Relaxed structures: Mn3FeNi2

In Mn3FeNi2, every Ni atom was replaced by Co, Pd or Pt. Each began in the structure of Mn3FeNi2, and the atoms and the lattice relaxed within its symmetry.

Mn3FePt2 (P4/mmm), held on the lattice of Mn3FeNi2, spin-polarized, relaxed in PBEsol (VASP):
{"group": "P4/mmm", "cell": {"a": 2.851, "c": 8.434}, "sites": [["Fe", "1d", 0.5, 0.5, 0.5], ["Mn", "1a", 0, 0, 0], ["Mn", "2g", 0, 0, 0.3706], ["Pt", "2h", 0.5, 0.5, 0.1854]]}
